Relaxed structures: Ti4W5

A uniaxial stress strained Ti4W5 along [100]. Positive strain is tensile. The atoms and the rest of the lattice relaxed, so that the only stress is the imposed one.

Ti4W5 (I4/mmm), +1.2% uniaxial strain along [100], relaxed in r2SCAN:
{"group": "Immm", "cell": {"a": 3.152, "b": 9.537, "c": 9.696}, "sites": [["Ti", "4g", 0, 0.3253, 0], ["Ti", "4i", 0, 0, 0.3213], ["W", "2a", 0, 0, 0], ["W", "8l", 0, 0.3309, 0.332]]}

Ti4W5 (I4/mmm), +1.2% uniaxial strain along [100], relaxed in PBEsol:
{"group": "Immm", "cell": {"a": 3.127, "b": 9.476, "c": 9.63}, "sites": [["Ti", "4g", 0, 0.3257, 0], ["Ti", "4i", 0, 0, 0.3223], ["W", "2a", 0, 0, 0], ["W", "8l", 0, 0.3312, 0.3322]]}

Ti4W5 (I4/mmm), +1.2% uniaxial strain along [100], relaxed in HSE06:
{"group": "Immm", "cell": {"a": 3.147, "b": 9.524, "c": 9.703}, "sites": [["Ti", "4g", 0, 0.3257, 0], ["Ti", "4i", 0, 0, 0.3174], ["W", "2a", 0, 0, 0], ["W", "8l", 0, 0.3301, 0.3321]]}

Ti4W5 (I4/mmm), +2.4% uniaxial strain along [100], relaxed in r2SCAN:
{"group": "Immm", "cell": {"a": 3.142, "b": 9.498, "c": 9.811}, "sites": [["Ti", "4g", 0, 0.3265, 0], ["Ti", "4i", 0, 0, 0.3189], ["W", "2a", 0, 0, 0], ["W", "8l", 0, 0.3305, 0.3326]]}

Ti4W5 (I4/mmm), +2.4% uniaxial strain along [100], relaxed in PBEsol:
{"group": "Immm", "cell": {"a": 3.114, "b": 9.442, "c": 9.744}, "sites": [["Ti", "4g", 0, 0.327, 0], ["Ti", "4i", 0, 0, 0.3199], ["W", "2a", 0, 0, 0], ["W", "8l", 0, 0.3309, 0.3329]]}

Ti4W5 (I4/mmm), +2.4% uniaxial strain along [100], relaxed in HSE06:
{"group": "Immm", "cell": {"a": 3.139, "b": 9.482, "c": 9.818}, "sites": [["Ti", "4g", 0, 0.3268, 0], ["Ti", "4i", 0, 0, 0.3156], ["W", "2a", 0, 0, 0], ["W", "8l", 0, 0.3298, 0.3327]]}

Ti4W5 (I4/mmm), +3.6% uniaxial strain along [100], relaxed in r2SCAN:
{"group": "Immm", "cell": {"a": 3.128, "b": 9.47, "c": 9.926}, "sites": [["Ti", "4g", 0, 0.3274, 0], ["Ti", "4i", 0, 0, 0.3167], ["W", "2a", 0, 0, 0], ["W", "8l", 0, 0.3303, 0.3334]]}

Ti4W5 (I4/mmm), +3.6% uniaxial strain along [100], relaxed in PBEsol:
{"group": "Immm", "cell": {"a": 3.101, "b": 9.415, "c": 9.858}, "sites": [["Ti", "4g", 0, 0.328, 0], ["Ti", "4i", 0, 0, 0.3177], ["W", "2a", 0, 0, 0], ["W", "8l", 0, 0.3306, 0.3336]]}

Ti4W5 (I4/mmm), +3.6% uniaxial strain along [100], relaxed in HSE06:
{"group": "Immm", "cell": {"a": 3.127, "b": 9.45, "c": 9.933}, "sites": [["Ti", "4g", 0, 0.3276, 0], ["Ti", "4i", 0, 0, 0.3138], ["W", "2a", 0, 0, 0], ["W", "8l", 0, 0.3295, 0.3333]]}

Ti4W5 (I4/mmm), +3.6% uniaxial strain along [100], other dimensions held, relaxed in r2SCAN:
{"group": "Immm", "cell": {"a": 3.163, "b": 9.581, "c": 9.926}, "sites": [["Ti", "4g", 0, 0.3247, 0], ["Ti", "4i", 0, 0, 0.3163], ["W", "2a", 0, 0, 0], ["W", "8l", 0, 0.3307, 0.3331]]}

Ti4W5 (I4/mmm), +3.6% uniaxial strain along [100], other dimensions held, relaxed in PBEsol:
{"group": "Immm", "cell": {"a": 3.139, "b": 9.516, "c": 9.858}, "sites": [["Ti", "4g", 0, 0.3254, 0], ["Ti", "4i", 0, 0, 0.3173], ["W", "2a", 0, 0, 0], ["W", "8l", 0, 0.3309, 0.3333]]}

Ti4W5 (I4/mmm), +3.6% uniaxial strain along [100], other dimensions held, relaxed in HSE06:
{"group": "Immm", "cell": {"a": 3.153, "b": 9.588, "c": 9.933}, "sites": [["Ti", "4g", 0, 0.3242, 0], ["Ti", "4i", 0, 0, 0.3131], ["W", "2a", 0, 0, 0], ["W", "8l", 0, 0.3302, 0.3331]]}
